Relaxed structures: Cd5BeS3Te3

In Cd5BeS3Te3, a fraction x of the Cd atoms was replaced by Mg. Every composition used one cell of 12 atoms with 5 of these sites, and the atoms and the lattice relaxed.

Cd5BeS3Te3 (Cm), relaxed in WC (GPAW):
{"group": "Cm", "cell": {"a": 15.868, "b": 4.246, "c": 9.871, "beta": 105.13}, "sites": [["Be", "2a", 0.0392, 0, 0.5963], ["Cd", "2a", 0.1024, 0, 0.2239], ["Cd", "2a", 0.2086, 0.5, 0.9556], ["Cd", "2a", 0.2819, 0.5, 0.5825], ["Cd", "2a", 0.4099, 0, 0.2907], ["Cd", "2a", 0.4572, 0, 0.8616], ["S", "2a", 0.0867, 0.5, 0.0766], ["S", "2a", 0.4444, 0.5, 0.7153], ["S", "2a", 0.4952, 0.5, 0.3765], ["Te", "2a", 0.127, 0.5, 0.6676], ["Te", "2a", 0.2676, 0, 0.4018], ["Te", "2a", 0.3258, 0, 0.0056]]}

MgCd4BeS3Te3 (Cm), relaxed in PBEsol (VASP):
{"group": "Cm", "cell": {"a": 15.803, "b": 4.245, "c": 9.864, "beta": 104.87}, "sites": [["Be", "2a", 0.0387, 0, 0.596], ["Cd", "2a", 0.1034, 0, 0.2254], ["Cd", "2a", 0.2079, 0.5, 0.9565], ["Cd", "2a", 0.2811, 0.5, 0.578], ["Cd", "2a", 0.4541, 0, 0.8608], ["Mg", "2a", 0.4168, 0, 0.294], ["S", "2a", 0.0842, 0.5, 0.0771], ["S", "2a", 0.4438, 0.5, 0.7145], ["S", "2a", 0.4927, 0.5, 0.3758], ["Te", "2a", 0.1267, 0.5, 0.6676], ["Te", "2a", 0.2707, 0, 0.3966], ["Te", "2a", 0.3258, 0, 0.0118]]}

MgCd4BeS3Te3 (Cm), relaxed in WC (GPAW):
{"group": "Cm", "cell": {"a": 15.767, "b": 4.238, "c": 9.848, "beta": 104.88}, "sites": [["Be", "2a", 0.0391, 0, 0.5963], ["Cd", "2a", 0.1036, 0, 0.2252], ["Cd", "2a", 0.2078, 0.5, 0.9567], ["Cd", "2a", 0.2811, 0.5, 0.578], ["Cd", "2a", 0.4537, 0, 0.8609], ["Mg", "2a", 0.4167, 0, 0.2935], ["S", "2a", 0.0842, 0.5, 0.077], ["S", "2a", 0.4435, 0.5, 0.715], ["S", "2a", 0.493, 0.5, 0.3754], ["Te", "2a", 0.1272, 0.5, 0.6681], ["Te", "2a", 0.2706, 0, 0.3969], ["Te", "2a", 0.3254, 0, 0.0111]]}

Mg3Cd2BeS3Te3 (Cm), relaxed in PBEsol (VASP):
{"group": "Cm", "cell": {"a": 15.84, "b": 4.231, "c": 9.709, "beta": 104.82}, "sites": [["Be", "2a", 0.0384, 0, 0.5928], ["Cd", "2a", 0.1057, 0, 0.2305], ["Cd", "2a", 0.4568, 0, 0.8635], ["Mg", "2a", 0.205, 0.5, 0.9544], ["Mg", "2a", 0.2868, 0.5, 0.5883], ["Mg", "2a", 0.412, 0, 0.29], ["S", "2a", 0.0886, 0.5, 0.0774], ["S", "2a", 0.4437, 0.5, 0.7135], ["S", "2a", 0.4896, 0.5, 0.3698], ["Te", "2a", 0.1265, 0.5, 0.6629], ["Te", "2a", 0.2715, 0, 0.4077], ["Te", "2a", 0.3214, 0, 0.0032]]}

Mg3Cd2BeS3Te3 (Cm), relaxed in WC (GPAW):
{"group": "Cm", "cell": {"a": 15.841, "b": 4.228, "c": 9.688, "beta": 104.82}, "sites": [["Be", "2a", 0.0386, 0, 0.5929], ["Cd", "2a", 0.1059, 0, 0.231], ["Cd", "2a", 0.457, 0, 0.8639], ["Mg", "2a", 0.2048, 0.5, 0.9548], ["Mg", "2a", 0.2869, 0.5, 0.5888], ["Mg", "2a", 0.4119, 0, 0.2891], ["S", "2a", 0.0883, 0.5, 0.078], ["S", "2a", 0.4438, 0.5, 0.7145], ["S", "2a", 0.4896, 0.5, 0.3691], ["Te", "2a", 0.1265, 0.5, 0.6628], ["Te", "2a", 0.2714, 0, 0.4073], ["Te", "2a", 0.3213, 0, 0.0019]]}

Mg4CdBeS3Te3 (Cm), relaxed in PBEsol (VASP):
{"group": "Cm", "cell": {"a": 15.861, "b": 4.235, "c": 9.487, "beta": 104.4}, "sites": [["Be", "2a", 0.0336, 0, 0.5922], ["Cd", "2a", 0.1063, 0, 0.2351], ["Mg", "2a", 0.2081, 0.5, 0.9579], ["Mg", "2a", 0.2866, 0.5, 0.5994], ["Mg", "2a", 0.4084, 0, 0.2818], ["Mg", "2a", 0.4691, 0, 0.8593], ["S", "2a", 0.0891, 0.5, 0.0784], ["S", "2a", 0.4433, 0.5, 0.7224], ["S", "2a", 0.4849, 0.5, 0.3657], ["Te", "2a", 0.1217, 0.5, 0.6618], ["Te", "2a", 0.2715, 0, 0.4134], ["Te", "2a", 0.3233, 0, 0.9868]]}

Mg4CdBeS3Te3 (Cm), relaxed in WC (GPAW):
{"group": "Cm", "cell": {"a": 15.871, "b": 4.233, "c": 9.471, "beta": 104.4}, "sites": [["Be", "2a", 0.0338, 0, 0.5921], ["Cd", "2a", 0.1067, 0, 0.2358], ["Mg", "2a", 0.2078, 0.5, 0.9584], ["Mg", "2a", 0.2866, 0.5, 0.5996], ["Mg", "2a", 0.4084, 0, 0.2809], ["Mg", "2a", 0.4691, 0, 0.8598], ["S", "2a", 0.089, 0.5, 0.0796], ["S", "2a", 0.4433, 0.5, 0.7225], ["S", "2a", 0.4851, 0.5, 0.3649], ["Te", "2a", 0.1218, 0.5, 0.6617], ["Te", "2a", 0.2716, 0, 0.4129], ["Te", "2a", 0.3228, 0, 0.9857]]}

Mg5BeS3Te3 (Cm), relaxed in PBEsol (VASP):
{"group": "Cm", "cell": {"a": 15.805, "b": 4.213, "c": 9.447, "beta": 104.22}, "sites": [["Be", "2a", 0.0351, 0, 0.5924], ["Mg", "2a", 0.1017, 0, 0.2277], ["Mg", "2a", 0.2088, 0.5, 0.9624], ["Mg", "2a", 0.2869, 0.5, 0.5952], ["Mg", "2a", 0.4084, 0, 0.2856], ["Mg", "2a", 0.4704, 0, 0.8595], ["S", "2a", 0.0886, 0.5, 0.0843], ["S", "2a", 0.4433, 0.5, 0.7213], ["S", "2a", 0.4883, 0.5, 0.3646], ["Te", "2a", 0.1231, 0.5, 0.6654], ["Te", "2a", 0.2671, 0, 0.4068], ["Te", "2a", 0.3243, 0, 0.9889]]}

Mg5BeS3Te3 (Cm), relaxed in WC (GPAW):
{"group": "Cm", "cell": {"a": 15.821, "b": 4.214, "c": 9.439, "beta": 104.25}, "sites": [["Be", "2a", 0.0352, 0, 0.5924], ["Mg", "2a", 0.1019, 0, 0.2281], ["Mg", "2a", 0.2088, 0.5, 0.9625], ["Mg", "2a", 0.2869, 0.5, 0.5957], ["Mg", "2a", 0.4082, 0, 0.2851], ["Mg", "2a", 0.4702, 0, 0.8598], ["S", "2a", 0.0887, 0.5, 0.0845], ["S", "2a", 0.4433, 0.5, 0.7215], ["S", "2a", 0.4881, 0.5, 0.364], ["Te", "2a", 0.1232, 0.5, 0.6652], ["Te", "2a", 0.2673, 0, 0.407], ["Te", "2a", 0.3241, 0, 0.9882]]}
